Relaxed structures: NaH4AsO5

In NaH4AsO5, one As atom in 4 was replaced by Si, Mo or Sn. All runs used one cell of 44 atoms, in which the atoms and the lattice relaxed.

NaH4AsO5 (P21/m), relaxed in HSE06:
{"group": "P2_1/m", "cell": {"a": 5.62, "b": 7.119, "c": 5.869, "beta": 93.12}, "sites": [["As", "2e", 0.3167, 0.75, 0.5261], ["H", "2e", 0.322, 0.25, 0.7913], ["H", "2e", 0.4351, 0.25, 0.0369], ["H", "4f", 0.2618, 0.0558, 0.4193], ["Na", "2a", 0, 0, 0], ["O", "2e", 0.241, 0.75, 0.7926], ["O", "2e", 0.2821, 0.25, 0.9515], ["O", "2e", 0.3869, 0.25, 0.5006], ["O", "4f", 0.1986, 0.5685, 0.3624]]}

NaH4AsO5 (P21/m), relaxed in r2SCAN:
{"group": "P2_1/m", "cell": {"a": 5.456, "b": 7.091, "c": 5.86, "beta": 92.71}, "sites": [["As", "2e", 0.3133, 0.75, 0.5237], ["H", "2e", 0.3246, 0.25, 0.7937], ["H", "2e", 0.4467, 0.25, 0.0382], ["H", "4f", 0.2559, 0.0574, 0.4159], ["Na", "2a", 0, 0, 0], ["O", "2e", 0.2308, 0.75, 0.7907], ["O", "2e", 0.2873, 0.25, 0.9558], ["O", "2e", 0.3794, 0.25, 0.5006], ["O", "4f", 0.1946, 0.5685, 0.3564]]}

Si substituting for As in NaH4AsO5 (P21/m), 1 in 4, spin-polarized, relaxed in HSE06:
44
Lattice="-5.4916 -0.0011 -5.7686 6.0392 -0.0019 -5.779 -5.7649 -7.1174 0.0034" pbc="T T T"
O -0.523 -1.782 -10.195
O -4.168 -6.62 -9.453
O -4.109 -4.013 -9.471
H -3.604 -3.158 -9.29
O -2.82 -1.777 -9.118
H 1.916 -0.378 -9.093
O -1.849 -5.361 -8.671
Si -1.275 -1.779 -8.701
As -3.52 -5.32 -8.519
H -6.888 -6.742 -8.139
H -1.123 -3.936 -8.146
O -0.821 -3.057 -7.809
O -0.82 -0.503 -7.808
H -3.518 -1.78 -7.133
O -4.031 -5.314 -6.959
H 2.091 -1.783 -6.89
O -3.792 -1.783 -6.205
H -2.174 -5.41 -5.993
H -7.937 -5.271 -5.99
O 1.645 -1.784 -6.02
Na -5.365 -3.641 -5.871
Na 0.132 -3.563 -5.741
H -2.96 -1.783 -5.694
Na 0.128 -0.007 -5.736
O -1.348 -5.427 -5.485
O -7.111 -5.253 -5.483
H 2.322 -1.782 -5.331
O -1.318 -1.781 -4.601
H -1.636 -5.412 -4.548
H -7.399 -5.265 -4.546
O -4.383 -6.671 -3.696
O -4.444 -4.063 -3.679
H 1.888 -0.408 -3.52
H -4.126 -3.188 -3.316
As -1.768 -1.781 -3.019
O -2.126 -5.319 -2.894
O -3.435 -1.783 -2.803
As -3.797 -5.363 -2.744
H -7.23 -6.722 -2.414
H -1.465 -3.956 -2.415
O -1.104 -3.074 -2.096
O -1.107 -0.488 -2.095
O -4.313 -5.368 -1.185
Na -5.644 -7.043 -0.094

Si substituting for As in NaH4AsO5 (P21/m), 1 in 4, spin-polarized, relaxed in PBEsol:
44
Lattice="-5.1538 -0.0016 -5.7954 5.7606 -0.0037 -5.8871 -5.4559 -7.1292 0.0428" pbc="T T T"
O -0.889 -1.785 -10.339
O -3.848 -4.036 -9.553
O -3.891 -6.65 -9.545
H -3.472 -3.129 -9.221
H 1.867 -0.436 -9.206
O -1.549 -5.374 -8.791
O -2.852 -1.785 -8.834
Si -1.212 -1.785 -8.74
As -3.245 -5.348 -8.602
H -0.927 -3.977 -8.27
H -6.387 -6.724 -8.223
O -0.658 -3.07 -7.904
O -0.66 -0.501 -7.902
H -3.365 -1.783 -7.082
H 2.097 -1.787 -7.074
O -3.708 -5.337 -7.008
H -2.118 -5.357 -6.077
O -3.614 -1.786 -6.125
O 1.835 -1.786 -6.11
H -7.574 -5.346 -6.031
Na -5.115 -3.646 -5.867
Na 0.271 -3.562 -5.838
Na 0.277 -0.006 -5.841
O -1.256 -5.364 -5.583
H -2.745 -1.786 -5.63
H 2.681 -1.787 -5.605
O -6.712 -5.338 -5.538
O -1.202 -1.788 -4.682
H -1.511 -5.37 -4.618
H -6.965 -5.33 -4.573
O -4.154 -6.664 -3.714
O -4.199 -4.05 -3.701
H 1.678 -0.442 -3.425
H -3.895 -3.135 -3.319
As -1.622 -1.786 -3.075
O -1.856 -5.327 -2.949
O -3.323 -1.784 -2.858
As -3.552 -5.353 -2.76
H -6.766 -6.686 -2.464
H -1.313 -4.015 -2.506
O -0.988 -3.089 -2.137
O -0.986 -0.482 -2.138
O -4.013 -5.367 -1.165
Na -5.423 -7.057 -0.024

Si substituting for As in NaH4AsO5 (P21/m), 1 in 4, spin-polarized, relaxed in r2SCAN:
44
Lattice="-5.2669 0.001 -5.8209 5.7481 -0.0003 -5.7895 -5.5067 -7.1097 -0.0152" pbc="T T T"
O -0.647 -1.778 -10.246
O -4.049 -6.6 -9.559
O -3.993 -4.014 -9.562
H -3.542 -3.139 -9.319
H 1.751 -0.379 -9.175
O -2.804 -1.779 -9.022
O -1.733 -5.351 -8.728
Si -1.221 -1.778 -8.705
As -3.411 -5.315 -8.59
H -6.529 -6.728 -8.183
H -1.02 -3.936 -8.168
O -0.746 -3.051 -7.819
O -0.748 -0.503 -7.819
H -3.41 -1.779 -7.13
O -3.938 -5.314 -7.028
H 2.01 -1.777 -6.981
O -3.662 -1.779 -6.191
H -7.71 -5.294 -6.055
O 1.681 -1.776 -6.055
H -2.203 -5.371 -6.038
Na -5.216 -3.608 -5.888
Na -5.342 -7.094 -5.792
Na 0.168 -3.572 -5.777
H -2.816 -1.779 -5.699
O -1.357 -5.39 -5.556
O -6.863 -5.274 -5.573
H 2.456 -1.775 -5.481
H -1.604 -5.382 -4.605
H -7.11 -5.28 -4.622
O -1.183 -1.781 -4.627
O -4.235 -6.652 -3.757
O -4.292 -4.066 -3.753
H 1.722 -0.416 -3.498
H -3.997 -3.178 -3.385
As -1.668 -1.779 -3.051
O -1.976 -5.314 -2.921
O -3.35 -1.779 -2.882
As -3.654 -5.351 -2.784
H -6.866 -6.706 -2.449
H -1.359 -3.961 -2.431
O -1.039 -3.063 -2.086
O -1.04 -0.493 -2.088
O -4.182 -5.353 -1.223
Na -5.46 -7.06 -0.082

Mo substituting for As in NaH4AsO5 (P21/m), 1 in 4, spin-polarized, relaxed in HSE06:
44
Lattice="-5.4019 0 -5.8906 5.9737 0 -5.9299 -5.6878 -7.1844 0.0197" pbc="T T T"
O -0.807 -1.796 -10.661
O -4.11 -6.736 -9.654
O -4.105 -4.165 -9.689
H 1.955 -0.426 -9.364
H -3.887 -3.279 -9.308
Mo -1.435 -1.796 -9.047
O -1.803 -5.464 -8.888
O -3.202 -1.796 -8.839
As -3.468 -5.443 -8.71
H -6.667 -6.727 -8.226
H -0.979 -4.049 -8.246
O -0.706 -3.157 -7.939
O -0.706 -0.436 -7.939
H 2.132 -1.796 -7.205
O -3.97 -5.386 -7.147
H -3.566 -1.796 -7.107
O 1.889 -1.796 -6.256
O -3.795 -1.796 -6.157
H -7.812 -5.369 -6.097
H -2.124 -5.408 -6.117
Na -5.333 -3.65 -5.946
Na 0.276 -3.578 -5.892
Na 0.276 -0.015 -5.892
H 2.742 -1.796 -5.802
H -2.944 -1.796 -5.69
O -6.991 -5.354 -5.581
O -1.304 -5.423 -5.601
H -1.596 -5.393 -4.666
O -1.111 -1.796 -4.665
H -7.284 -5.384 -4.646
O -4.391 -6.612 -3.778
O -4.396 -4.041 -3.743
H -4.019 -3.166 -3.434
H 1.515 -0.313 -3.417
As -1.625 -1.796 -3.104
O -2.089 -5.313 -2.978
O -3.299 -1.796 -2.952
As -3.754 -5.334 -2.799
H -7.072 -6.808 -2.464
H -1.384 -3.969 -2.483
O -1.008 -3.096 -2.155
O -1.008 -0.497 -2.155
O -4.256 -5.391 -1.236
Na -5.619 -7.127 -0.035

Mo substituting for As in NaH4AsO5 (P21/m), 1 in 4, spin-polarized, relaxed in PBEsol:
44
Lattice="-5.1953 0 -5.8582 5.8252 0 -5.9673 -5.5103 -7.1486 0.0546" pbc="T T T"
O -0.79 -1.787 -10.691
O -3.922 -4.118 -9.658
O -3.919 -6.708 -9.628
H 1.946 -0.471 -9.332
H -3.73 -3.209 -9.238
Mo -1.375 -1.787 -9.042
O -1.583 -5.419 -8.904
O -3.161 -1.787 -8.776
As -3.274 -5.406 -8.686
H -0.881 -4.058 -8.295
H -6.392 -6.665 -8.24
O -0.61 -3.141 -7.962
O -0.61 -0.433 -7.962
H 2.107 -1.787 -7.211
O -3.717 -5.355 -7.088
H -3.414 -1.787 -7.066
O 1.882 -1.787 -6.238
H -2.101 -5.375 -6.139
H -7.611 -5.348 -6.084
O -3.621 -1.787 -6.093
Na -5.144 -3.615 -5.898
Na 0.311 -3.565 -5.895
Na 0.311 -0.009 -5.895
H 2.765 -1.787 -5.796
O -1.247 -5.387 -5.633
O -6.757 -5.336 -5.578
H -2.74 -1.787 -5.632
H -1.516 -5.365 -4.673
O -1.126 -1.787 -4.69
H -7.027 -5.358 -4.618
O -4.237 -6.605 -3.745
O -4.234 -4.015 -3.715
H -3.879 -3.103 -3.364
H 1.465 -0.365 -3.38
As -1.572 -1.787 -3.091
O -1.897 -5.304 -2.992
O -3.275 -1.787 -2.897
As -3.589 -5.316 -2.774
H -6.819 -6.713 -2.466
H -1.309 -4.01 -2.521
O -0.952 -3.099 -2.15
O -0.952 -0.475 -2.15
O -4.032 -5.368 -1.176
Na -5.459 -7.108 0.015

Mo substituting for As in NaH4AsO5 (P21/m), 1 in 4, spin-polarized, relaxed in r2SCAN:
44
Lattice="-5.2401 0 -5.9068 5.7654 0 -5.9194 -5.5028 -7.1478 0.0063" pbc="T T T"
O -0.777 -1.787 -10.691
O -4.025 -6.703 -9.7
O -4.029 -4.147 -9.728
H 1.838 -0.44 -9.383
H -3.849 -3.256 -9.329
Mo -1.417 -1.787 -9.064
O -1.719 -5.43 -8.902
O -3.195 -1.787 -8.85
As -3.392 -5.418 -8.733
H -6.428 -6.7 -8.227
H -0.925 -4.022 -8.233
O -0.676 -3.121 -7.918
O -0.676 -0.453 -7.918
O -3.903 -5.366 -7.167
H 2.049 -1.787 -7.193
H -3.444 -1.787 -7.091
O 1.851 -1.787 -6.231
H -2.139 -5.377 -6.139
H -7.642 -5.345 -6.133
O -3.639 -1.787 -6.132
Na -5.182 -3.618 -5.951
Na 0.272 -3.566 -5.892
Na 0.272 -0.008 -5.892
H 2.728 -1.787 -5.814
H -2.771 -1.787 -5.688
O -1.304 -5.389 -5.641
O -6.806 -5.332 -5.634
H -7.072 -5.36 -4.689
H -1.569 -5.362 -4.695
O -1.026 -1.787 -4.653
O -4.292 -6.575 -3.815
O -4.288 -4.018 -3.787
H -3.927 -3.134 -3.463
H 1.391 -0.318 -3.422
As -1.555 -1.787 -3.092
O -1.981 -5.292 -2.989
O -3.239 -1.787 -2.96
As -3.654 -5.304 -2.82
H -6.809 -6.758 -2.463
H -1.307 -3.964 -2.469
O -0.952 -3.082 -2.121
O -0.952 -0.492 -2.121
O -4.165 -5.356 -1.254
Na -5.444 -7.103 -0.038

Sn substituting for As in NaH4AsO5 (P21/m), 1 in 4, spin-polarized, relaxed in HSE06:
44
Lattice="-5.4317 0 -5.8377 6.1393 0 -5.9873 -5.7855 -7.1598 0.0748" pbc="T T T"
O -0.864 -1.79 -10.739
O -4.082 -6.673 -9.645
O -4.025 -4.063 -9.603
H 2.081 -0.388 -9.414
H -3.785 -3.141 -9.199
O -1.749 -5.452 -8.914
Sn -1.386 -1.79 -8.783
As -3.413 -5.388 -8.7
O -3.306 -1.79 -8.727
H -6.732 -6.597 -8.155
H -0.946 -4.143 -8.23
O -0.597 -3.295 -7.867
O -0.597 -0.285 -7.867
H 2.192 -1.79 -7.239
O -3.859 -5.371 -7.117
H -3.642 -1.79 -7.101
O 1.913 -1.79 -6.302
H -2.024 -5.47 -6.115
O -3.858 -1.79 -6.132
H -7.81 -5.27 -6.04
Na -5.208 -3.738 -6.026
Na 0.342 -3.568 -5.807
H 2.749 -1.79 -5.815
Na 0.342 -0.012 -5.807
H -3.007 -1.79 -5.665
O -1.216 -5.507 -5.578
O -7.002 -5.233 -5.503
H -1.536 -5.441 -4.654
O -1.154 -1.79 -4.668
H -7.321 -5.299 -4.579
O -4.379 -6.677 -3.691
O -4.435 -4.067 -3.732
H -4.058 -3.192 -3.427
H 1.647 -0.439 -3.361
As -1.661 -1.79 -3.102
O -2.102 -5.288 -3.001
O -3.336 -1.79 -2.948
As -3.767 -5.352 -2.787
H -1.42 -3.96 -2.495
H -7.206 -6.78 -2.42
O -1.038 -3.091 -2.159
O -1.038 -0.489 -2.159
O -4.213 -5.368 -1.204
Na -5.562 -7.001 -0.114

Sn substituting for As in NaH4AsO5 (P21/m), 1 in 4, spin-polarized, relaxed in PBEsol:
44
Lattice="-5.1499 0 -5.8188 5.8797 0 -6.0182 -5.5148 -7.0989 0.0997" pbc="T T T"
O -0.775 -1.775 -10.895
O -3.914 -6.624 -9.615
O -3.795 -3.954 -9.571
H 1.983 -0.422 -9.37
H -3.519 -2.813 -9.126
O -1.533 -5.417 -8.963
Sn -1.118 -1.775 -8.977
As -3.229 -5.298 -8.711
O -3.127 -1.775 -8.748
H -0.841 -4.135 -8.285
H -6.356 -6.513 -8.185
O -0.574 -3.259 -7.854
O -0.574 -0.29 -7.854
H 2.18 -1.775 -7.239
O -3.595 -5.328 -7.078
H -3.323 -1.775 -7.048
O 1.97 -1.775 -6.26
H -2.068 -5.41 -6.159
H -7.582 -5.239 -6.059
O -3.536 -1.775 -6.075
Na -5.033 -3.596 -5.931
Na 0.379 -3.561 -5.813
H 2.877 -1.775 -5.818
Na -5.136 -7.087 -5.713
O -1.222 -5.451 -5.625
H -2.657 -1.775 -5.602
O -6.737 -5.197 -5.525
H -1.51 -5.381 -4.666
O -1.133 -1.775 -4.667
H -7.025 -5.268 -4.566
O -4.159 -6.694 -3.653
O -4.279 -4.024 -3.696
H -3.897 -3.127 -3.351
H 1.631 -0.737 -3.307
As -1.597 -1.775 -3.067
O -1.898 -5.231 -3.044
O -3.304 -1.775 -2.893
As -3.594 -5.35 -2.792
H -1.343 -3.999 -2.531
H -6.858 -6.65 -2.431
O -0.986 -3.086 -2.134
O -0.986 -0.463 -2.134
O -3.96 -5.32 -1.159
Na -5.398 -7.053 -0.012

Sn substituting for As in NaH4AsO5 (P21/m), 1 in 4, spin-polarized, relaxed in r2SCAN:
44
Lattice="-5.2897 0 -5.8555 5.9185 0 -5.9493 -5.6041 -7.1068 0.0469" pbc="T T T"
O -0.802 -1.777 -10.759
O -4.044 -6.641 -9.676
O -3.98 -4.038 -9.624
H 1.941 -0.413 -9.409
H -3.753 -3.099 -9.212
O -1.707 -5.426 -8.916
O -3.299 -1.777 -8.754
Sn -1.365 -1.777 -8.814
As -3.38 -5.361 -8.709
H -6.539 -6.537 -8.163
H -0.935 -4.124 -8.21
O -0.614 -3.267 -7.833
O -0.614 -0.286 -7.833
H 2.106 -1.777 -7.211
O -3.828 -5.358 -7.12
H -3.517 -1.777 -7.093
O 1.859 -1.777 -6.26
H -2.064 -5.464 -6.128
H -7.668 -5.196 -6.081
O -3.686 -1.777 -6.113
Na -5.083 -3.669 -6.019
Na -5.276 -7.091 -5.762
Na 0.328 -3.569 -5.809
H 2.715 -1.777 -5.802
H -2.814 -1.777 -5.676
O -1.243 -5.502 -5.602
O -6.847 -5.158 -5.556
H -1.54 -5.411 -4.668
O -1.073 -1.777 -4.653
H -7.144 -5.25 -4.622
O -4.358 -4.02 -3.773
O -4.295 -6.623 -3.722
H -3.978 -3.141 -3.46
H 1.537 -0.454 -3.356
As -1.592 -1.777 -3.086
O -2.021 -5.234 -3.014
O -3.278 -1.777 -2.955
As -3.695 -5.299 -2.807
H -1.355 -3.946 -2.472
H -6.959 -6.715 -2.425
O -0.987 -3.07 -2.116
O -0.987 -0.484 -2.116
O -4.142 -5.303 -1.218
Na -5.397 -6.991 -0.117
